Relaxed structures: Pd7CuP2

Films of Pd7CuP2 with (100) faces were cut to different thicknesses. Each has the bulk's composition, and bare surfaces. Indices refer to the conventional cell of the ordered crystal (I4/mmm). The in-plane lattice was held at the bulk's, and all atoms relaxed.

Pd7CuP2 (I4/mmm), relaxed in PBEsol:
{"group": "I4/mmm", "cell": {"a": 3.893, "c": 19.069}, "sites": [["Cu", "2b", 0, 0, 0.5], ["P", "4e", 0, 0, 0.17], ["Pd", "2a", 0, 0, 0], ["Pd", "4d", 0, 0.5, 0.25], ["Pd", "8g", 0, 0.5, 0.1016]]}

The (100) surface of Pd7CuP2 (I4/mmm), 3.9 Å film, relaxed in r2SCAN:
20
Lattice="19.2404 0 0 0 3.9191 0 0 0 14.9499" pbc="T T F"
Pd 9.62 1.96 6.102
Pd 7.589 0 6.27
Pd 11.652 0 6.27
P 6.294 1.96 6.549
P 12.946 1.96 6.549
Pd 4.921 0 6.576
Pd 14.32 0 6.576
Pd 1.739 0 6.752
Pd 17.501 0 6.752
Cu 0 1.96 7.1
Cu 9.62 0 7.85
Pd 7.881 1.96 8.198
Pd 11.359 1.96 8.198
P 3.326 0 8.401
P 15.915 0 8.401
Pd 4.699 1.96 8.374
Pd 14.541 1.96 8.374
Pd 2.031 1.96 8.68
Pd 17.209 1.96 8.68
Pd 0 0 8.848

The (100) surface of Pd7CuP2 (I4/mmm), 3.9 Å film, relaxed in PBEsol:
20
Lattice="19.0693 0 0 0 3.8929 0 0 0 14.9499" pbc="T T F"
Pd 9.535 1.946 6.17
Pd 7.533 0 6.318
Pd 11.536 0 6.318
Pd 4.868 0 6.571
Pd 14.201 0 6.571
P 6.243 1.946 6.561
P 12.827 1.946 6.561
Pd 1.741 0 6.719
Pd 17.329 0 6.719
Cu 0 1.946 7.029
Cu 9.535 0 7.921
Pd 7.794 1.946 8.231
Pd 11.275 1.946 8.231
P 3.292 0 8.388
P 15.777 0 8.388
Pd 4.667 1.946 8.379
Pd 14.403 1.946 8.379
Pd 2.002 1.946 8.632
Pd 17.068 1.946 8.632
Pd 0 0 8.78

The (100) surface of Pd7CuP2 (I4/mmm), 5.8 Å film, relaxed in r2SCAN:
30
Lattice="19.2404 0 0 0 3.9191 0 0 0 16.8997" pbc="T T F"
Pd 7.68 0 6.472
Pd 11.561 0 6.472
P 6.382 1.96 6.529
Pd 9.62 1.96 6.501
P 12.859 1.96 6.529
Pd 1.988 0 6.564
Pd 4.964 0 6.596
Pd 14.277 0 6.596
Pd 17.253 0 6.564
Cu 0 1.96 6.749
Pd 0 0 8.45
P 3.336 0 8.45
Cu 9.62 0 8.45
P 15.904 0 8.45
Pd 2.031 1.96 8.45
Pd 4.804 1.96 8.45
Pd 7.726 1.96 8.45
Pd 11.514 1.96 8.45
Pd 14.436 1.96 8.45
Pd 17.209 1.96 8.45
Cu 0 1.96 10.151
Pd 1.988 0 10.335
Pd 4.964 0 10.304
Pd 14.277 0 10.304
Pd 17.253 0 10.335
Pd 7.68 0 10.428
Pd 11.561 0 10.428
P 6.382 1.96 10.371
Pd 9.62 1.96 10.399
P 12.859 1.96 10.371

The (100) surface of Pd7CuP2 (I4/mmm), 5.8 Å film, relaxed in PBEsol:
30
Lattice="19.0693 0 0 0 3.8929 0 0 0 16.8997" pbc="T T F"
Pd 7.608 0 6.495
Pd 11.461 0 6.495
P 6.31 1.946 6.531
Pd 9.535 1.946 6.533
P 12.759 1.946 6.531
Pd 1.956 0 6.57
Pd 4.902 0 6.603
Pd 14.167 0 6.603
Pd 17.114 0 6.57
Cu 0 1.946 6.734
Pd 0 0 8.45
P 3.296 0 8.45
Cu 9.535 0 8.45
P 15.773 0 8.45
Pd 2 1.946 8.45
Pd 4.753 1.946 8.45
Pd 7.639 1.946 8.45
Pd 11.43 1.946 8.45
Pd 14.316 1.946 8.45
Pd 17.069 1.946 8.45
Cu 0 1.946 10.166
Pd 1.956 0 10.33
Pd 4.902 0 10.297
Pd 14.167 0 10.297
Pd 17.114 0 10.33
Pd 7.608 0 10.405
Pd 11.461 0 10.405
P 6.31 1.946 10.369
Pd 9.535 1.946 10.366
P 12.759 1.946 10.369

The (100) surface of Pd7CuP2 (I4/mmm), 7.8 Å film, relaxed in r2SCAN:
40
Lattice="19.2404 0 0 0 3.9191 0 0 0 18.8496" pbc="T T F"
Pd 1.823 0 6.474
Pd 7.665 0 6.536
Pd 11.575 0 6.536
Pd 17.418 0 6.474
P 6.386 1.96 6.524
P 12.854 1.96 6.524
Pd 4.956 0 6.584
Pd 14.285 0 6.584
Cu 0 1.96 6.713
Pd 9.62 1.96 6.708
P 3.275 0 8.257
P 15.966 0 8.257
Pd 1.992 1.96 8.397
Pd 17.249 1.96 8.397
Pd 0 0 8.517
Cu 9.62 0 8.493
Pd 4.76 1.96 8.465
Pd 7.576 1.96 8.529
Pd 11.664 1.96 8.529
Pd 14.481 1.96 8.465
Pd 2.044 0 10.321
Pd 17.197 0 10.321
Pd 9.62 1.96 10.332
Pd 4.86 0 10.384
Pd 14.38 0 10.384
Cu 0 1.96 10.357
Pd 7.629 0 10.452
Pd 11.612 0 10.452
P 6.346 1.96 10.592
P 12.895 1.96 10.592
Pd 0 0 12.141
Cu 9.62 0 12.137
P 3.234 0 12.326
P 16.006 0 12.326
Pd 1.955 1.96 12.313
Pd 4.664 1.96 12.266
Pd 14.576 1.96 12.266
Pd 17.285 1.96 12.313
Pd 7.797 1.96 12.375
Pd 11.443 1.96 12.375

The (100) surface of Pd7CuP2 (I4/mmm), 7.8 Å film, relaxed in PBEsol:
40
Lattice="19.0693 0 0 0 3.8929 0 0 0 18.8496" pbc="T T F"
Pd 1.825 0 6.526
Pd 7.597 0 6.535
Pd 11.472 0 6.535
Pd 17.244 0 6.526
P 6.318 1.946 6.513
P 12.751 1.946 6.513
Pd 4.898 0 6.596
Pd 14.171 0 6.596
Cu 0 1.946 6.743
Pd 9.535 1.946 6.694
P 3.261 0 8.306
P 15.808 0 8.306
Pd 1.972 1.946 8.438
Pd 17.097 1.946 8.438
Pd 0 0 8.539
Cu 9.535 0 8.476
Pd 4.73 1.946 8.472
Pd 7.517 1.946 8.505
Pd 11.553 1.946 8.505
Pd 14.339 1.946 8.472
Pd 2.018 0 10.344
Pd 17.051 0 10.344
Pd 9.535 1.946 10.311
Pd 4.804 0 10.377
Pd 7.563 0 10.412
Pd 11.507 0 10.412
Pd 14.265 0 10.377
Cu 0 1.946 10.374
P 6.273 1.946 10.544
P 12.796 1.946 10.544
Cu 9.535 0 12.107
Pd 0 0 12.155
P 3.216 0 12.337
P 15.853 0 12.337
Pd 1.938 1.946 12.314
Pd 4.637 1.946 12.254
Pd 7.71 1.946 12.324
Pd 11.36 1.946 12.324
Pd 14.433 1.946 12.254
Pd 17.132 1.946 12.314
